Relaxed structures: ScBiO3

Films of ScBiO3 with (001) faces were cut to different thicknesses. Each has the bulk's composition, and bare surfaces. Indices refer to the conventional cell of the ordered crystal (P21/c). The in-plane lattice was held at the bulk's, and all atoms relaxed.

ScBiO3 (P21/c), relaxed in HSE06:
{"group": "P2_1/c", "cell": {"a": 6.657, "b": 5.577, "c": 7.685, "beta": 99.24}, "sites": [["Bi", "4e", 0.1474, 0.7147, 0.6402], ["O", "4e", 0.1321, 0.1539, 0.0732], ["O", "4e", 0.2913, 0.5816, 0.9508], ["O", "4e", 0.4971, 0.0933, 0.8317], ["Sc", "4e", 0.426, 0.2428, 0.5699]]}

ScBiO3 (P21/c), relaxed in PBEsol:
{"group": "P2_1/c", "cell": {"a": 6.561, "b": 5.555, "c": 7.612, "beta": 98.8}, "sites": [["Bi", "4e", 0.1423, 0.7187, 0.6465], ["O", "4e", 0.1245, 0.1607, 0.0852], ["O", "4e", 0.2901, 0.5767, 0.9489], ["O", "4e", 0.4948, 0.0936, 0.8321], ["Sc", "4e", 0.4239, 0.2432, 0.5706]]}

ScBiO3 (P21/c), relaxed in r2SCAN:
{"group": "P2_1/c", "cell": {"a": 6.639, "b": 5.568, "c": 7.674, "beta": 99.15}, "sites": [["Bi", "4e", 0.1438, 0.7182, 0.6422], ["O", "4e", 0.1297, 0.1559, 0.0782], ["O", "4e", 0.2899, 0.5796, 0.9495], ["O", "4e", 0.4954, 0.0939, 0.8316], ["Sc", "4e", 0.4256, 0.2434, 0.5705]]}

ScBiO3 (P21/c), relaxed in r2SCAN+rVV10:
{"group": "P2_1/c", "cell": {"a": 6.575, "b": 5.54, "c": 7.647, "beta": 99.0}, "sites": [["Bi", "4e", 0.1403, 0.7215, 0.6433], ["O", "4e", 0.1268, 0.1569, 0.0826], ["O", "4e", 0.288, 0.5779, 0.9486], ["O", "4e", 0.4938, 0.0944, 0.8318], ["Sc", "4e", 0.4253, 0.2437, 0.5714]]}

The (001) surface of ScBiO3 (P21/c), 3.8 Å film, relaxed in HSE06:
10
Lattice="6.6622 0 0 0 5.5768 0 0 0 15.5255" pbc="T T F"
O 2.488 0.276 6.472
Bi 4.59 1.103 6.703
O 4.706 4.657 7.373
O 0.878 3.302 7.496
Sc 2.721 4.213 7.665
Sc 1.576 1.364 7.861
O 3.419 2.275 8.03
O 6.253 0.919 8.152
Bi 6.369 4.474 8.823
O 1.809 5.301 9.053

The (001) surface of ScBiO3 (P21/c), 3.8 Å film, relaxed in PBEsol:
10
Lattice="6.5611 0 0 0 5.5547 0 0 0 15.5255" pbc="T T F"
O 2.436 0.33 6.481
Bi 4.556 1.159 6.734
O 4.664 4.62 7.266
O 0.851 3.253 7.412
Sc 2.665 4.195 7.608
Sc 1.566 1.359 7.917
O 3.381 2.302 8.113
O 6.129 0.935 8.26
Bi 6.237 4.396 8.791
O 1.796 5.225 9.044

The (001) surface of ScBiO3 (P21/c), 3.8 Å film, relaxed in r2SCAN:
10
Lattice="6.6388 0 0 0 5.5682 0 0 0 15.5255" pbc="T T F"
O 2.475 0.308 6.475
Bi 4.597 1.137 6.717
O 4.704 4.642 7.317
O 0.864 3.282 7.449
Sc 2.705 4.206 7.633
Sc 1.577 1.362 7.892
O 3.418 2.286 8.076
O 6.216 0.926 8.208
Bi 6.324 4.431 8.809
O 1.807 5.261 9.05

The (001) surface of ScBiO3 (P21/c), 3.8 Å film, relaxed in r2SCAN+rVV10:
10
Lattice="6.5756 0 0 0 5.539 0 0 0 15.5255" pbc="T T F"
O 2.447 0.331 6.477
Bi 4.571 1.154 6.722
O 4.677 4.612 7.276
O 0.844 3.256 7.424
Sc 2.679 4.182 7.609
Sc 1.563 1.357 7.916
O 3.397 2.283 8.102
O 6.14 0.927 8.249
Bi 6.246 4.385 8.804
O 1.794 5.208 9.049

The (001) surface of ScBiO3 (P21/c), 7.5 Å film, relaxed in HSE06:
20
Lattice="6.6622 0 0 0 5.5768 0 0 0 19.2867" pbc="T T F"
O 2.564 0.433 6.625
Bi 4.625 1.155 6.604
O 4.774 4.639 7.066
O 1.029 3.293 7.318
Sc 2.799 4.24 7.565
O 6.353 0.823 8.095
O 3.646 2.343 8.084
Sc 1.648 1.466 8.18
Bi 6.301 4.326 8.578
O 2.065 5.165 9.174
O 1.64 2.377 10.113
Bi 4.067 1.537 10.708
Sc 2.057 4.254 11.107
O 4.015 3.611 11.192
O 0.06 5.132 11.203
Sc 0.906 1.451 11.722
O 2.676 0.505 11.968
O 5.594 1.851 12.22
O 1.141 3.222 12.662
Bi 5.743 3.944 12.682

The (001) surface of ScBiO3 (P21/c), 7.5 Å film, relaxed in PBEsol:
20
Lattice="6.5611 0 0 0 5.5547 0 0 0 19.2867" pbc="T T F"
O 2.501 0.453 6.633
Bi 4.591 1.17 6.635
O 4.713 4.597 7.037
O 0.992 3.25 7.317
Sc 2.74 4.228 7.554
O 3.6 2.355 8.139
O 6.194 0.847 8.205
Sc 1.608 1.46 8.192
Bi 6.171 4.273 8.643
O 2.026 5.142 9.169
O 1.623 2.364 10.117
Bi 4.039 1.495 10.643
O 4.017 3.624 11.082
Sc 2.041 4.237 11.095
O 0.05 5.133 11.148
Sc 0.909 1.45 11.733
O 2.657 0.472 11.97
O 5.497 1.82 12.25
O 1.149 3.23 12.654
Bi 5.619 3.947 12.652

The (001) surface of ScBiO3 (P21/c), 7.5 Å film, relaxed in r2SCAN:
20
Lattice="6.6388 0 0 0 5.5682 0 0 0 19.2867" pbc="T T F"
O 2.537 0.452 6.618
Bi 4.617 1.17 6.608
O 4.749 4.619 7.033
O 0.995 3.278 7.318
Sc 2.768 4.237 7.546
O 6.295 0.823 8.14
O 3.633 2.352 8.109
Sc 1.628 1.461 8.193
Bi 6.227 4.288 8.597
O 2.077 5.161 9.171
O 1.616 2.377 10.115
Bi 4.104 1.504 10.69
O 4.036 3.607 11.147
Sc 2.065 4.245 11.093
O 0.06 5.136 11.177
Sc 0.925 1.453 11.74
O 2.697 0.494 11.968
O 5.582 1.835 12.254
O 1.156 3.236 12.668
Bi 5.715 3.954 12.679

The (001) surface of ScBiO3 (P21/c), 7.5 Å film, relaxed in r2SCAN+rVV10:
20
Lattice="6.5756 0 0 0 5.539 0 0 0 19.2867" pbc="T T F"
O 2.496 0.471 6.615
Bi 4.58 1.178 6.616
O 4.702 4.586 7.004
O 0.952 3.254 7.328
Sc 2.723 4.218 7.523
O 3.599 2.352 8.128
O 6.203 0.812 8.18
Sc 1.599 1.451 8.216
Bi 6.116 4.238 8.613
O 2.086 5.136 9.166
O 1.571 2.367 10.121
Bi 4.117 1.469 10.674
O 4.031 3.582 11.107
Sc 2.058 4.22 11.071
O 0.058 5.122 11.159
Sc 0.935 1.448 11.763
O 2.706 0.485 11.959
O 5.532 1.816 12.283
O 1.161 3.24 12.671
Bi 5.653 3.947 12.671

The (001) surface of ScBiO3 (P21/c), 11.3 Å film, relaxed in HSE06:
30
Lattice="6.6622 0 0 0 5.5768 0 0 0 23.0479" pbc="T T F"
O 2.542 0.463 6.602
Bi 4.599 1.158 6.566
O 4.759 4.643 7.016
O 1.004 3.294 7.383
Sc 2.779 4.253 7.516
O 6.355 0.808 8.084
O 3.644 2.357 8.052
Sc 1.642 1.459 8.238
Bi 6.226 4.327 8.579
O 2.197 5.184 9.148
O 1.779 2.293 10.22
Bi 4.082 1.554 10.515
O 4.092 3.636 10.977
Sc 2.134 4.229 11.042
O 0.221 5.111 11.097
O 2.893 0.466 11.951
Sc 0.98 1.348 12.006
O 5.684 1.941 12.07
Bi 5.694 4.023 12.533
O 1.335 3.283 12.828
O 0.918 0.393 13.9
Bi 3.55 1.25 14.469
Sc 1.472 4.117 14.81
O 6.132 3.22 14.996
O 3.421 4.769 14.964
Sc 0.335 1.323 15.532
O 2.11 2.283 15.665
O 5.018 0.933 16.032
O 0.573 5.113 16.446
Bi 5.178 4.419 16.482

The (001) surface of ScBiO3 (P21/c), 11.3 Å film, relaxed in PBEsol:
30
Lattice="6.5611 0 0 0 5.5547 0 0 0 23.0479" pbc="T T F"
O 2.463 0.505 6.631
Bi 4.558 1.188 6.613
O 4.683 4.615 6.996
O 0.951 3.271 7.414
Sc 2.706 4.263 7.521
O 3.59 2.39 8.118
O 6.181 0.843 8.204
Sc 1.593 1.47 8.269
Bi 6.062 4.283 8.664
O 2.183 5.186 9.17
O 1.739 2.283 10.242
Bi 4.043 1.521 10.484
O 4.088 3.656 10.892
Sc 2.117 4.211 11.043
O 0.21 5.119 11.065
O 2.857 0.435 11.982
Sc 0.95 1.343 12.005
O 5.54 1.899 12.156
Bi 5.585 4.033 12.564
O 1.328 3.272 12.806
O 0.884 0.369 13.878
Bi 3.566 1.272 14.384
Sc 1.474 4.085 14.779
O 3.447 4.711 14.844
O 6.038 3.164 14.93
Sc 0.361 1.292 15.527
O 2.116 2.284 15.634
O 4.945 0.94 16.052
Bi 5.07 4.367 16.435
O 0.604 5.05 16.417

The (001) surface of ScBiO3 (P21/c), 11.3 Å film, relaxed in r2SCAN:
30
Lattice="6.6388 0 0 0 5.5682 0 0 0 23.0479" pbc="T T F"
O 2.511 0.49 6.601
Bi 4.592 1.179 6.572
O 4.732 4.63 6.984
O 0.97 3.286 7.388
Sc 2.746 4.258 7.5
O 6.292 0.815 8.131
O 3.631 2.374 8.077
Sc 1.619 1.462 8.252
Bi 6.148 4.295 8.601
O 2.21 5.185 9.151
O 1.757 2.288 10.224
Bi 4.09 1.531 10.503
O 4.097 3.64 10.941
Sc 2.13 4.219 11.037
O 0.212 5.115 11.08
O 2.891 0.454 11.968
Sc 0.974 1.349 12.011
O 5.645 1.928 12.107
Bi 5.652 4.037 12.545
O 1.346 3.28 12.824
O 0.893 0.383 13.897
Bi 3.594 1.273 14.447
Sc 1.485 4.107 14.796
O 3.45 4.753 14.917
O 6.111 3.194 14.971
Sc 0.357 1.31 15.547
O 2.134 2.283 15.66
O 5.01 0.938 16.064
O 0.592 5.079 16.447
Bi 5.15 4.389 16.476

The (001) surface of ScBiO3 (P21/c), 11.3 Å film, relaxed in r2SCAN+rVV10:
30
Lattice="6.5756 0 0 0 5.539 0 0 0 23.0479" pbc="T T F"
O 2.473 0.509 6.606
Bi 4.561 1.188 6.587
O 4.687 4.601 6.964
O 0.932 3.265 7.4
Sc 2.704 4.241 7.486
O 3.599 2.377 8.098
O 6.198 0.812 8.175
Sc 1.591 1.456 8.271
Bi 6.043 4.25 8.624
O 2.209 5.161 9.152
O 1.727 2.272 10.231
Bi 4.069 1.507 10.497
O 4.078 3.626 10.913
Sc 2.111 4.196 11.028
O 0.2 5.097 11.071
O 2.874 0.442 11.977
Sc 0.963 1.343 12.02
O 5.572 1.913 12.135
Bi 5.58 4.032 12.55
O 1.347 3.267 12.816
O 0.865 0.378 13.896
Bi 3.606 1.289 14.424
Sc 1.483 4.083 14.777
O 3.452 4.727 14.872
O 6.05 3.162 14.95
Sc 0.37 1.298 15.561
O 2.142 2.274 15.648
O 4.962 0.938 16.084
O 0.601 5.03 16.442
Bi 5.089 4.352 16.461

The (001) surface of ScBiO3 (P21/c), 15.0 Å film, relaxed in HSE06:
40
Lattice="6.6622 0 0 0 5.5768 0 0 0 26.8091" pbc="T T F"
Bi 4.631 1.148 6.55
O 2.571 0.455 6.583
O 4.79 4.639 7.018
O 1.034 3.283 7.343
Sc 2.805 4.246 7.492
O 3.669 2.347 8.035
O 6.373 0.819 8.065
Sc 1.66 1.457 8.212
Bi 6.286 4.334 8.566
O 2.166 5.164 9.113
O 1.811 2.281 10.2
Bi 4.098 1.564 10.463
O 4.122 3.641 10.934
Sc 2.15 4.221 11.027
O 0.254 5.118 11.127
O 2.919 0.46 11.908
Sc 1.004 1.35 12.044
O 5.716 1.944 12.041
Bi 5.689 4.009 12.521
O 1.417 3.289 12.797
O 1.106 0.5 14.012
Bi 3.496 1.221 14.288
Sc 1.519 4.138 14.765
O 3.469 4.732 14.768
O 6.266 3.248 14.901
O 2.269 2.33 15.682
Sc 0.372 1.433 15.782
O 5.063 0.852 15.875
Bi 5.087 4.352 16.347
O 0.712 5.069 16.609
O 0.357 2.376 17.696
Bi 2.899 1.546 18.243
Sc 0.863 4.245 18.597
O 2.812 3.607 18.745
O 5.516 5.135 18.774
Sc 6.38 1.457 19.317
O 1.489 0.495 19.466
O 4.395 1.851 19.791
O 6.614 3.243 20.226
Bi 4.554 3.936 20.259

The (001) surface of ScBiO3 (P21/c), 15.0 Å film, relaxed in PBEsol:
40
Lattice="6.5611 0 0 0 5.5547 0 0 0 26.8091" pbc="T T F"
O 2.485 0.485 6.625
Bi 4.581 1.17 6.612
O 4.711 4.606 7.026
O 0.975 3.246 7.372
Sc 2.725 4.242 7.507
O 3.599 2.369 8.114
O 6.188 0.856 8.208
Sc 1.603 1.461 8.256
Bi 6.139 4.29 8.669
O 2.108 5.142 9.143
O 1.747 2.264 10.237
Bi 4.069 1.526 10.448
O 4.105 3.648 10.873
Sc 2.121 4.194 11.04
O 0.23 5.12 11.118
O 2.876 0.422 11.931
Sc 0.969 1.339 12.045
O 5.557 1.885 12.15
Bi 5.573 4.006 12.577
O 1.389 3.275 12.8
O 1.096 0.497 14.009
Bi 3.473 1.229 14.232
O 3.489 4.663 14.659
Sc 1.515 4.116 14.764
O 6.17 3.2 14.879
O 2.255 2.343 15.691
Sc 0.364 1.416 15.769
O 4.941 0.871 15.936
Bi 4.977 4.304 16.361
O 0.737 5.042 16.572
O 0.376 2.364 17.666
Bi 2.907 1.513 18.14
O 2.857 3.634 18.601
Sc 0.882 4.238 18.553
O 5.446 5.147 18.695
Sc 6.321 1.465 19.303
O 1.509 0.469 19.437
O 4.335 1.829 19.783
O -0.001 3.262 20.184
Bi 4.465 3.947 20.197

The (001) surface of ScBiO3 (P21/c), 15.0 Å film, relaxed in r2SCAN:
40
Lattice="6.6388 0 0 0 5.5682 0 0 0 26.8091" pbc="T T F"
O 2.535 0.48 6.582
Bi 4.616 1.169 6.556
O 4.759 4.625 6.986
O 0.993 3.273 7.351
Sc 2.766 4.248 7.476
O 6.307 0.823 8.114
O 3.649 2.363 8.06
Sc 1.634 1.457 8.232
Bi 6.2 4.3 8.589
O 2.181 5.162 9.118
O 1.781 2.272 10.209
Bi 4.11 1.536 10.455
O 4.123 3.637 10.906
Sc 2.142 4.208 11.021
O 0.241 5.118 11.109
O 2.916 0.443 11.918
Sc 0.994 1.347 12.044
O 5.668 1.921 12.088
Bi 5.648 4.017 12.538
O 1.414 3.285 12.799
O 1.1 0.501 14.011
Bi 3.505 1.233 14.271
O 3.485 4.705 14.721
Sc 1.52 4.131 14.765
O 6.237 3.227 14.892
O 2.273 2.334 15.7
Sc 0.372 1.424 15.789
O 5.03 0.853 15.903
Bi 5.043 4.32 16.355
O 0.733 5.056 16.6
O 0.333 2.378 17.691
Bi 2.953 1.516 18.22
Sc 0.88 4.241 18.577
O 2.846 3.607 18.695
O 5.504 5.147 18.749
Sc 6.387 1.464 19.333
O 1.521 0.489 19.458
O 4.394 1.841 19.823
O 6.618 3.264 20.227
Bi 4.536 3.953 20.253

The (001) surface of ScBiO3 (P21/c), 15.0 Å film, relaxed in r2SCAN+rVV10:
40
Lattice="6.5756 0 0 0 5.539 0 0 0 26.8091" pbc="T T F"
O 2.489 0.504 6.592
Bi 4.575 1.181 6.576
O 4.705 4.596 6.965
O 0.945 3.256 7.378
Sc 2.716 4.234 7.467
O 3.611 2.369 8.089
O 6.209 0.815 8.166
Sc 1.602 1.451 8.264
Bi 6.075 4.252 8.617
O 2.2 5.145 9.129
O 1.734 2.258 10.223
Bi 4.098 1.502 10.462
O 4.097 3.608 10.901
Sc 2.12 4.182 11.012
O 0.224 5.1 11.094
O 2.895 0.432 11.923
Sc 0.977 1.338 12.047
O 5.584 1.89 12.14
Bi 5.583 4.004 12.557
O 1.391 3.274 12.798
O 1.099 0.504 14.011
Bi 3.482 1.235 14.252
O 3.482 4.659 14.669
Sc 1.513 4.107 14.762
O 6.17 3.201 14.886
O 2.266 2.33 15.715
Sc 0.371 1.412 15.797
O 4.969 0.839 15.909
Bi 4.968 4.272 16.348
O 0.757 5.027 16.586
O 0.291 2.376 17.681
Bi 2.991 1.482 18.192
Sc 0.888 4.221 18.545
O 2.857 3.584 18.643
O 5.455 5.138 18.72
Sc 6.35 1.465 19.342
O 1.546 0.487 19.431
O 4.361 1.827 19.844
O 0.001 3.274 20.217
Bi 4.491 3.951 20.233
